MgY2S3 (I4/mmm)

The starting structure is a calculated one from the Alexandria database (agm005756057).

How was it computed?
The geometry is from r2SCAN (our DFT code, 500 eV cutoff) under symmetry constraints. Values from PBEsol (our DFT code) and the machine-learned potential MACE-MPA-0 follow a separate relaxation.

Computing times, on virtual CPUs of a shared AMD EPYC server
Method | k-points | One run
r2SCAN (our DFT code) | 10×10×10 | 48 s on 1 CPU
r2SCAN (VASP) | 10×10×10 | not given
PBEsol (our DFT code) | 10×10×10 | 41 s on 1 CPU
r2SCAN+SOC (our DFT code) | 10×10×10 | 52 s on 2 CPUs
HSE06 (our DFT code) | 10×10×10 | 33 s on 12 CPUs
HSE03 (our DFT code) | 10×10×10 | 48 s on 12 CPUs
MACE-MPA-0 | n/a | under 1 s on 1 CPU
One run is the wall time to compute the 6-atom cell from scratch, at fixed geometry with those k-points, plus any analysis of its bands, orbitals and charges, which differs between methods.

The formation energy's elemental references include the S8 molecule. The density of states is a broadened average over interpolated bands, and can be 20% or more from the value at the Fermi level itself.

Where are the atoms?
The crystal is tetragonal (I4/mmm). Its primitive cell in fractional coordinates:
a, b, c = 3.833, 3.833, 8.678 Å; α, β, γ = 102.76°, 77.24°, 90°
Mg 0 0 0
S 0.5 0.5 0
S 0.1566 0.8434 0.6868
S 0.8434 0.1566 0.3132
Y 0.327 0.673 0.3459
Y 0.673 0.327 0.6541

What does the calculation predict?
Formation energy (eV/atom): r2SCAN gives −2.054, PBEsol gives −1.896, MACE-MPA-0 gives −1.763
Volume per atom (Å³): r2SCAN gives 20.19, PBEsol gives 19.58, MACE-MPA-0 gives 20.44
Bulk modulus (GPa): PBEsol gives 93, MACE-MPA-0 gives 86
Density of states at E_F (states/eV per atom): r2SCAN gives 0.26, PBEsol gives 0.27
Shear modulus (GPa): PBEsol gives 57, MACE-MPA-0 gives 45
Debye temperature from elasticity (K): PBEsol gives 451, MACE-MPA-0 gives 404
Highest phonon at Γ (cm⁻¹): PBEsol gives 317, MACE-MPA-0 gives 284

It has no band gap in r2SCAN, and the states at the Fermi level are mainly Y d. It has none in HSE06 or HSE03 either.

What is known of its stability?
At 0 K, PBEsol finds no imaginary vibration at the zone centre.